Computed properties of Pt2Ni3B2 (C2/m)

The starting structure is a calculated one from the Alexandria database (agm005559803).

The geometry is from r2SCAN (VASP, 520 eV cutoff) under symmetry constraints. Values from the machine-learned potential MACE-MPA-0 follow a separate relaxation.

Computing times, on virtual CPUs of a shared AMD EPYC server
Method | k-points | One run
r2SCAN (VASP) | 13×13×6 | 4.1 min on 16 CPUs
r2SCAN+rVV10 (VASP) | 13×13×6 | 8.6 min on 8 CPUs
OFR2 (VASP) | 13×13×6 | 3.1 min on 8 CPUs
MACE-MPA-0 | n/a | under 1 s on 1 CPU
One run is the wall time to compute the 7-atom cell from scratch, at fixed geometry with those k-points, plus any analysis of its bands, orbitals and charges, which differs between methods.

The properties listed below are for a state with no moment on Ni. Optical values are for the mean permittivity over polarisations, from direct transitions, broadened by 0.1 eV or more, and lack excitons, local fields and phonons. They have a k-mesh of their own (20×20×10), which can leave them a few per cent off. Free electrons have Gaussian fillings of 0.2 eV here, and an assumed damping of 0.1 eV. In tests on known metals, the reflectance of orange or red light was typically 5 points off, but up to 30 in coloured ones such as copper and gold. In tests on known crystals, the index and extinction at 193 nm were typically 0.1 off, and at times 0.6. The density of states is a broadened average over interpolated bands, and can be 20% or more from the value at the Fermi level itself.

Formation energy (eV/atom): r2SCAN gives −0.243, MACE-MPA-0 gives −0.245
Volume per atom (Å³): r2SCAN gives 10.48, MACE-MPA-0 gives 10.71
Reflectance at 589 nm (%): r2SCAN gives 58.6
Refractive index at 589 nm: r2SCAN gives 2.55
Extinction coefficient at 193 nm: r2SCAN gives 1.64
Bulk modulus (GPa): MACE-MPA-0 gives 226
Density of states at E_F (states/eV per atom): r2SCAN gives 0.45

It has no band gap in r2SCAN, and the states at the Fermi level are mainly Ni d and Pt d.

At 0 K, MACE-MPA-0 finds no imaginary vibration in a supercell of 56 atoms.

data_Pt2Ni3B2
_symmetry_space_group_name_H-M 'C2/m'
_symmetry_Int_Tables_number 12
_cell_length_a 8.016
_cell_length_b 3.022
_cell_length_c 6.556
_cell_angle_alpha 90
_cell_angle_beta 112.45
_cell_angle_gamma 90
loop_
_atom_site_label
_atom_site_fract_x
_atom_site_fract_y
_atom_site_fract_z
B1 0.6519 0 0.2438
Ni1 0 0 0
Ni2 0.122 0 0.4286
Pt1 0.3419 0 0.2087